Computed properties of Ba2Al (C2/m)

The starting structure is a calculated one from the Alexandria database (agm003195496).

Method
VASP relaxed the cell in r2SCAN, with PBE PAW potentials (Al, Ba_sv_GW), a 520 eV cutoff, Gaussian smearing of 0.1 eV. That geometry also served for vdW-DF2 (VASP). A copy was also relaxed with PBEsol (GPAW) and the machine-learned potential PET-MAD-S 1.6.

Computing times, on virtual CPUs of a shared Intel Xeon server
Method | k-points | One run
r2SCAN (VASP) | 8×5×8 | not given
r2SCAN (GPAW) | 8×5×8 | 6.4 min on 8 CPUs
PBEsol (GPAW) | 8×5×8 | 4.8 min on 2 CPUs
vdW-DF2 (VASP) | 8×5×8 | not given
PET-MAD-S 1.6 | n/a | under 1 s on 1 CPU
One run is the wall time to compute the 6-atom cell from scratch, at fixed geometry with those k-points, plus any analysis of its bands, orbitals and charges, which differs between methods.

vdW-DF2 is the second nonlocal van der Waals functional, made for molecules. The density of states is a broadened average over interpolated bands, and can be 20% or more from the value at the Fermi level itself.

Structure
The crystal is monoclinic, C2/m (No. 12), with a = 18.457 Å, b = 4.622 Å, c = 7.103 Å, β = 101.5°. Its sites are Al 4i (0.2631, 0, 0.607); Ba 4i (0.0906, 0, 0.294), 4i (0.3396, 0, 0.182).

Properties
Property | Method and value
Formation energy (eV/atom) | r2SCAN gives −0.125, PBEsol gives −0.072, PET-MAD-S 1.6 gives −0.159
Volume per atom (Å³) | r2SCAN gives 49.48, PBEsol gives 45.41, PET-MAD-S 1.6 gives 48.45
Bulk modulus (GPa) | PET-MAD-S 1.6 gives 15
Density of states at E_F (states/eV per atom) | r2SCAN gives 1.21, PBEsol gives 1.49, vdW-DF2 gives 1.43

It has no band gap in r2SCAN, and the states at the Fermi level are mainly Ba d and Al p.

Stability
At 0 K, PET-MAD-S 1.6 finds no imaginary vibration in a supercell of 24 atoms.